Relaxed structures: K2YScTe4

In K2YScTe4, one Te atom in 16 (next to 3 K, 1 Sc and 2 Y) was replaced by P, Br or I. All runs used one cell of 32 atoms, in which the atoms and the lattice relaxed.

P substituting for Te (next to 3 K, 1 Sc and 2 Y) in K2YScTe4 (P2/m), 1 in 16, relaxed in r2SCAN:
32
Lattice="5.0289 0 8.1719 -7.5491 8.7052 0.0076 -7.5491 -8.7052 0.0076" pbc="T T T"
K -7.567 -4.364 0.019
K -11.293 -2.195 0.035
K 0.011 0 0.018
K -11.293 2.195 0.035
K -7.567 4.364 0.019
Te -6.201 -6.503 2.433
Te -2.58 -4.267 2.42
Te -6.221 -2.172 2.44
Te -10.173 0 2.416
Te -2.612 0 2.383
Te -6.221 2.172 2.44
Te -2.58 4.267 2.42
Te -6.201 6.503 2.433
Sc -5.015 -4.343 4.098
Y -8.839 -2.187 4.08
Sc -5.031 0 4.1
Y -8.839 2.187 4.08
Sc -5.015 4.343 4.098
Y -1.156 -2.031 4.194
Sc 2.284 0 4.218
Y -1.156 2.031 4.194
P 0.093 0 5.576
Te -3.86 -6.519 5.762
Te -7.465 -4.344 5.804
Te -3.841 -2.162 5.755
Te -7.481 0 5.789
Te -3.841 2.162 5.755
Te -7.465 4.344 5.804
Te -3.86 6.519 5.762
K 1.183 -2.056 8.066
K -2.421 0 8.094
K 1.183 2.056 8.066

P substituting for Te (next to 3 K, 1 Sc and 2 Y) in K2YScTe4 (P2/m), 1 in 16, relaxed in PBEsol:
32
Lattice="4.9417 0 8.1158 -7.4183 8.5527 0.0075 -7.4183 -8.5527 0.0075" pbc="T T T"
K -7.433 -4.289 0.018
K -11.098 -2.162 0.038
K 0.012 0 0.02
K -11.098 2.162 0.038
K -7.433 4.289 0.018
Te -6.092 -6.391 2.415
Te -2.534 -4.178 2.399
Te -6.108 -2.134 2.414
Te -10.027 0 2.404
Te -2.569 0 2.365
Te -6.108 2.134 2.414
Te -2.534 4.178 2.399
Te -6.092 6.391 2.415
Y -8.685 -2.151 4.046
Y -8.685 2.151 4.046
Sc -4.929 -4.268 4.068
Sc -4.945 0 4.07
Sc -4.929 4.268 4.068
Y -1.138 -1.997 4.173
Sc 2.26 0 4.189
Y -1.138 1.997 4.173
P 0.097 0 5.555
Te -3.79 -6.403 5.725
Te -3.784 -2.128 5.719
Te -3.784 2.128 5.719
Te -3.79 6.403 5.725
Te -7.33 -4.262 5.767
Te -7.349 0 5.75
Te -7.33 4.262 5.767
K 1.163 -2.016 8.004
K -2.387 0 8.035
K 1.163 2.016 8.004

Br substituting for Te (next to 3 K, 1 Sc and 2 Y) in K2YScTe4 (P2/m), 1 in 16, relaxed in r2SCAN:
32
Lattice="5.0737 0 8.1326 -7.6117 8.7498 0.0046 -7.6117 -8.7498 0.0046" pbc="T T T"
K -7.619 -4.4 0.02
K -11.429 -2.195 0.006
K -15.201 0 0.021
K -11.429 2.195 0.006
K -7.619 4.4 0.02
Te -10.161 0 2.337
Te -2.622 -4.379 2.362
Te -6.27 -2.19 2.423
Te -2.594 0 2.386
Te -6.27 2.19 2.423
Te -2.622 4.379 2.362
Te -6.279 -6.594 2.465
Te -6.279 6.594 2.465
Y -1.318 -2.243 4.039
Sc -12.514 0 3.978
Y -1.318 2.243 4.039
Sc -5.083 -4.385 4.084
Y -8.86 -2.195 4.091
Sc -5.081 0 4.081
Y -8.86 2.195 4.091
Sc -5.083 4.385 4.084
Te -3.891 -6.598 5.721
Te -3.861 -2.187 5.738
Br -0.033 0 5.698
Te -3.861 2.187 5.738
Te -3.891 6.598 5.721
Te -7.547 -4.411 5.793
Te -7.532 0 5.784
Te -7.547 4.411 5.793
K 1.252 -2.143 8.122
K -2.52 0 8.129
K 1.252 2.143 8.122

Br substituting for Te (next to 3 K, 1 Sc and 2 Y) in K2YScTe4 (P2/m), 1 in 16, relaxed in PBEsol:
32
Lattice="4.9827 0 8.0803 -7.474 8.5999 0.0038 -7.474 -8.5999 0.0038" pbc="T T T"
K -7.484 -4.322 0.019
K -11.218 -2.155 0.006
K -14.925 0 0.018
K -7.467 0 0.005
K -11.218 2.155 0.006
K -7.484 4.322 0.019
Te -2.581 -4.305 2.343
Te -9.995 0 2.327
Te -2.581 4.305 2.343
Te -6.158 -6.472 2.436
Te -6.155 -2.151 2.404
Te -2.552 0 2.359
Te -6.155 2.151 2.404
Te -6.158 6.472 2.436
Y -1.286 -2.201 4.012
Sc -12.323 0 3.972
Y -1.286 2.201 4.012
Sc -4.99 -4.307 4.058
Y -8.704 -2.155 4.066
Sc -4.986 0 4.053
Y -8.704 2.155 4.066
Sc -4.99 4.307 4.058
Br 0.02 0 5.62
Te -3.827 -6.481 5.692
Te -3.792 -2.146 5.704
Te -3.792 2.146 5.704
Te -3.827 6.481 5.692
Te -7.405 -4.332 5.762
Te -7.389 0 5.753
Te -7.405 4.332 5.762
K 1.23 -2.111 8.073
K 1.23 2.111 8.073

I substituting for Te (next to 3 K, 1 Sc and 2 Y) in K2YScTe4 (P2/m), 1 in 16, relaxed in r2SCAN:
32
Lattice="5.0887 0 8.1638 -7.6274 8.7871 0.0004 -7.6274 -8.7871 0.0004" pbc="T T T"
K -7.624 -4.404 0.006
K -3.788 -2.226 0.042
K -15.24 0 0.006
K -7.665 0 0.035
K -3.788 2.226 0.042
K -7.624 4.404 0.006
Te -10.189 0 2.348
Te -2.633 -4.448 2.358
Te -6.279 -2.198 2.432
Te -2.59 0 2.399
Te -6.279 2.198 2.432
Te -2.633 4.448 2.358
Te -6.296 -6.619 2.467
Te -6.296 6.619 2.467
Y -1.346 -2.309 4.01
Sc -12.539 0 3.993
Y -1.346 2.309 4.01
Sc -5.102 -4.409 4.091
Y -8.871 -2.19 4.102
Sc -5.081 0 4.083
Y -8.871 2.19 4.102
Sc -5.102 4.409 4.091
Te -3.888 -6.617 5.731
Te -3.872 -2.202 5.737
Te -3.872 2.202 5.737
Te -3.888 6.617 5.731
Te -7.564 -4.42 5.793
Te -7.54 0 5.792
I 0.034 0 5.814
Te -7.564 4.42 5.793
K -6.375 -2.188 8.149
K -6.375 2.188 8.149

I substituting for Te (next to 3 K, 1 Sc and 2 Y) in K2YScTe4 (P2/m), 1 in 16, relaxed in PBEsol:
32
Lattice="5.0014 0 8.1079 -7.4937 8.6325 -0.0014 -7.4937 -8.6325 -0.0014" pbc="T T T"
K -7.494 -4.326 0.006
K -3.724 -2.184 0.04
K -14.972 0 0.002
K -7.524 0 0.029
K -3.724 2.184 0.04
K -7.494 4.326 0.006
Te -2.596 -4.375 2.336
Te -10.012 0 2.326
Te -2.596 4.375 2.336
Te -6.179 -6.5 2.442
Te -6.165 -2.159 2.411
Te -2.549 0 2.372
Te -6.165 2.159 2.411
Te -6.179 6.5 2.442
Y -1.32 -2.266 3.983
Sc -12.33 0 3.969
Y -1.32 2.266 3.983
Sc -5.012 -4.33 4.062
Y -8.717 -2.151 4.075
Sc -4.989 0 4.053
Y -8.717 2.151 4.075
Sc -5.012 4.33 4.062
Te -3.826 -6.499 5.697
Te -3.807 -2.162 5.701
I 0.055 0 5.744
Te -3.807 2.162 5.701
Te -3.826 6.499 5.697
Te -7.424 -4.342 5.76
Te -7.398 0 5.757
Te -7.424 4.342 5.76
K -6.26 -2.147 8.092
K -6.26 2.147 8.092
